Relaxed structures: CuGeAsTe

In CuGeAsTe, one As atom in 7 was replaced by C, Si or Sn. All runs used one cell of 28 atoms, in which the atoms and the lattice relaxed.

CuGeAsTe (R3m), relaxed in LDA (CP2K):
{"group": "R3m", "cell": {"a": 4.077, "c": 19.892}, "sites": [["As", "3a", 0, 0, 0.8829], ["Cu", "3a", 0, 0, 0.9998], ["Ge", "3a", 0, 0, 0.5019], ["Te", "3a", 0, 0, 0.3711]]}

C substituting for As in CuGeAsTe (R3m), 1 in 7, relaxed in r2SCAN (our DFT code):
{"group": "R3", "cell": {"a": 10.657, "c": 20.044}, "sites": [["As", "9b", 0.0568, 0.8092, 0.7818], ["As", "9b", 0.1385, 0.4189, 0.1174], ["C", "3a", 0, 0, 0.1284], ["Cu", "3a", 0, 0, 0.0305], ["Cu", "9b", 0.0503, 0.8081, 0.6651], ["Cu", "9b", 0.1419, 0.4263, 0.0013], ["Ge", "3a", 0, 0, 0.4974], ["Ge", "9b", 0.0395, 0.8392, 0.1602], ["Ge", "9b", 0.1483, 0.4292, 0.4977], ["Te", "3a", 0, 0, 0.6271], ["Te", "9b", 0.0485, 0.8127, 0.2906], ["Te", "9b", 0.1511, 0.4405, 0.6284]]}

C substituting for As in CuGeAsTe (R3m), 1 in 7, relaxed in PBEsol (our DFT code):
{"group": "R3", "cell": {"a": 10.617, "c": 19.901}, "sites": [["As", "9b", 0.0573, 0.8088, 0.781], ["As", "9b", 0.1385, 0.4183, 0.1172], ["C", "3a", 0, 0, 0.1288], ["Cu", "3a", 0, 0, 0.0313], ["Cu", "9b", 0.051, 0.808, 0.664], ["Cu", "9b", 0.1418, 0.426, 0.0007], ["Ge", "3a", 0, 0, 0.4974], ["Ge", "9b", 0.0392, 0.8393, 0.16], ["Ge", "9b", 0.149, 0.4296, 0.4974], ["Te", "3a", 0, 0, 0.6285], ["Te", "9b", 0.0486, 0.8127, 0.2916], ["Te", "9b", 0.1521, 0.4425, 0.6296]]}

C substituting for As in CuGeAsTe (R3m), 1 in 7, relaxed in HSE06 (our DFT code):
{"group": "R3", "cell": {"a": 10.613, "c": 20.192}, "sites": [["As", "9b", 0.0531, 0.2473, 0.5489], ["As", "9b", 0.1429, 0.7238, 0.8845], ["C", "3a", 0, 0, 0.8696], ["Cu", "3a", 0, 0, 0.9679], ["Cu", "9b", 0.0492, 0.2405, 0.6655], ["Cu", "9b", 0.1421, 0.7183, 0.0017], ["Ge", "3a", 0, 0, 0.5018], ["Ge", "9b", 0.0529, 0.2377, 0.1683], ["Ge", "9b", 0.1719, 0.7059, 0.5051], ["Te", "3a", 0, 0, 0.3746], ["Te", "9b", 0.0431, 0.2244, 0.0404], ["Te", "9b", 0.1459, 0.7155, 0.3775]]}

C substituting for As in CuGeAsTe (R3m), 1 in 7, relaxed in LDA (CP2K):
{"group": "R3", "cell": {"a": 10.559, "c": 19.825}, "sites": [["As", "9b", 0.0534, 0.2487, 0.5491], ["As", "9b", 0.1424, 0.7244, 0.8854], ["C", "3a", 0, 0, 0.8703], ["Cu", "3a", 0, 0, 0.9677], ["Cu", "9b", 0.0495, 0.2408, 0.6656], ["Cu", "9b", 0.1412, 0.7176, 0.0024], ["Ge", "3a", 0, 0, 0.5027], ["Ge", "9b", 0.0528, 0.2369, 0.1694], ["Ge", "9b", 0.1732, 0.7059, 0.5069], ["Te", "3a", 0, 0, 0.3721], ["Te", "9b", 0.0428, 0.2236, 0.0376], ["Te", "9b", 0.1463, 0.7155, 0.3758]]}

Si substituting for As in CuGeAsTe (R3m), 1 in 7, relaxed in r2SCAN (our DFT code):
{"group": "R3", "cell": {"a": 10.798, "c": 20.199}, "sites": [["As", "9b", 0.0478, 0.8086, 0.7845], ["As", "9b", 0.1442, 0.4278, 0.1171], ["Cu", "3a", 0, 0, 0.0031], ["Cu", "9b", 0.0481, 0.8099, 0.6684], ["Cu", "9b", 0.1436, 0.4295, 0.0009], ["Ge", "3a", 0, 0, 0.4985], ["Ge", "9b", 0.0458, 0.8156, 0.164], ["Ge", "9b", 0.1421, 0.4276, 0.4989], ["Si", "3a", 0, 0, 0.1143], ["Te", "3a", 0, 0, 0.6278], ["Te", "9b", 0.0479, 0.8087, 0.2935], ["Te", "9b", 0.1432, 0.4294, 0.6281]]}

Si substituting for As in CuGeAsTe (R3m), 1 in 7, relaxed in PBEsol (our DFT code):
{"group": "R3", "cell": {"a": 10.764, "c": 20.05}, "sites": [["As", "9b", 0.0479, 0.8084, 0.7842], ["As", "9b", 0.1441, 0.4273, 0.1167], ["Cu", "3a", 0, 0, 0.0017], ["Cu", "9b", 0.0482, 0.8099, 0.6679], ["Cu", "9b", 0.1438, 0.4298, 0.0003], ["Ge", "3a", 0, 0, 0.4985], ["Ge", "9b", 0.0457, 0.8159, 0.1638], ["Ge", "9b", 0.1418, 0.4275, 0.4988], ["Si", "3a", 0, 0, 0.1136], ["Te", "3a", 0, 0, 0.6292], ["Te", "9b", 0.0479, 0.8086, 0.2947], ["Te", "9b", 0.1428, 0.4292, 0.6293]]}

Si substituting for As in CuGeAsTe (R3m), 1 in 7, relaxed in HSE06 (our DFT code):
{"group": "R3", "cell": {"a": 10.783, "c": 20.326}, "sites": [["As", "9b", 0.0475, 0.8085, 0.7854], ["As", "9b", 0.1441, 0.4281, 0.118], ["Cu", "3a", 0, 0, 0.0027], ["Cu", "9b", 0.0484, 0.8102, 0.6685], ["Cu", "9b", 0.1438, 0.4298, 0.0009], ["Ge", "3a", 0, 0, 0.4992], ["Ge", "9b", 0.046, 0.8156, 0.1649], ["Ge", "9b", 0.1423, 0.4278, 0.4996], ["Si", "3a", 0, 0, 0.1144], ["Te", "3a", 0, 0, 0.6261], ["Te", "9b", 0.048, 0.8085, 0.2922], ["Te", "9b", 0.1431, 0.4295, 0.6264]]}

Si substituting for As in CuGeAsTe (R3m), 1 in 7, relaxed in LDA (CP2K):
{"group": "R3", "cell": {"a": 10.706, "c": 19.976}, "sites": [["As", "9b", 0.0481, 0.8086, 0.7844], ["As", "9b", 0.144, 0.4272, 0.117], ["Cu", "3a", 0, 0, 0.0028], ["Cu", "9b", 0.0479, 0.8097, 0.6681], ["Cu", "9b", 0.1435, 0.4294, 0.0006], ["Ge", "3a", 0, 0, 0.4983], ["Ge", "9b", 0.0457, 0.8158, 0.1637], ["Ge", "9b", 0.142, 0.4275, 0.4987], ["Si", "3a", 0, 0, 0.1144], ["Te", "3a", 0, 0, 0.6285], ["Te", "9b", 0.0479, 0.8089, 0.2941], ["Te", "9b", 0.1433, 0.4293, 0.6288]]}

Sn substituting for As in CuGeAsTe (R3m), 1 in 7, relaxed in r2SCAN (our DFT code):
{"group": "R3", "cell": {"a": 10.894, "c": 20.269}, "sites": [["As", "9b", 0.0425, 0.8081, 0.7861], ["As", "9b", 0.1475, 0.4321, 0.1172], ["Cu", "3a", 0, 0, 0.986], ["Cu", "9b", 0.0478, 0.8112, 0.6701], ["Cu", "9b", 0.1448, 0.4309, 0.0008], ["Ge", "3a", 0, 0, 0.4987], ["Ge", "9b", 0.0491, 0.8032, 0.1661], ["Ge", "9b", 0.1387, 0.4271, 0.499], ["Sn", "3a", 0, 0, 0.1096], ["Te", "3a", 0, 0, 0.6282], ["Te", "9b", 0.0482, 0.8069, 0.2955], ["Te", "9b", 0.1396, 0.4248, 0.6277]]}

Sn substituting for As in CuGeAsTe (R3m), 1 in 7, relaxed in PBEsol (our DFT code):
{"group": "R3", "cell": {"a": 10.857, "c": 20.103}, "sites": [["As", "9b", 0.0423, 0.8081, 0.7858], ["As", "9b", 0.1473, 0.432, 0.1167], ["Cu", "3a", 0, 0, 0.9843], ["Cu", "9b", 0.0475, 0.8111, 0.6696], ["Cu", "9b", 0.1447, 0.431, 0.0001], ["Ge", "3a", 0, 0, 0.4987], ["Ge", "9b", 0.0491, 0.8032, 0.1659], ["Ge", "9b", 0.1382, 0.427, 0.499], ["Sn", "3a", 0, 0, 0.1088], ["Te", "3a", 0, 0, 0.6294], ["Te", "9b", 0.048, 0.8071, 0.2967], ["Te", "9b", 0.1394, 0.4243, 0.6292]]}

Sn substituting for As in CuGeAsTe (R3m), 1 in 7, relaxed in HSE06 (our DFT code):
{"group": "R3", "cell": {"a": 10.884, "c": 20.394}, "sites": [["As", "9b", 0.048, 0.2342, 0.5484], ["As", "9b", 0.1412, 0.7091, 0.8796], ["Cu", "3a", 0, 0, 0.0152], ["Cu", "9b", 0.0471, 0.2352, 0.666], ["Cu", "9b", 0.1448, 0.7147, 0.9965], ["Ge", "3a", 0, 0, 0.5003], ["Ge", "9b", 0.0449, 0.2393, 0.1668], ["Ge", "9b", 0.1374, 0.7161, 0.4997], ["Sn", "3a", 0, 0, 0.8913], ["Te", "3a", 0, 0, 0.3733], ["Te", "9b", 0.048, 0.2423, 0.0404], ["Te", "9b", 0.1398, 0.7149, 0.3725]]}

Sn substituting for As in CuGeAsTe (R3m), 1 in 7, relaxed in LDA (CP2K):
{"group": "R3", "cell": {"a": 10.794, "c": 20.032}, "sites": [["As", "9b", 0.0488, 0.235, 0.5497], ["As", "9b", 0.1416, 0.7095, 0.8808], ["Cu", "3a", 0, 0, 0.0131], ["Cu", "9b", 0.047, 0.236, 0.6663], ["Cu", "9b", 0.1444, 0.7141, 0.997], ["Ge", "3a", 0, 0, 0.5016], ["Ge", "9b", 0.045, 0.2397, 0.1678], ["Ge", "9b", 0.1369, 0.7156, 0.501], ["Sn", "3a", 0, 0, 0.8898], ["Te", "3a", 0, 0, 0.3713], ["Te", "9b", 0.0486, 0.242, 0.0381], ["Te", "9b", 0.1405, 0.7146, 0.3707]]}
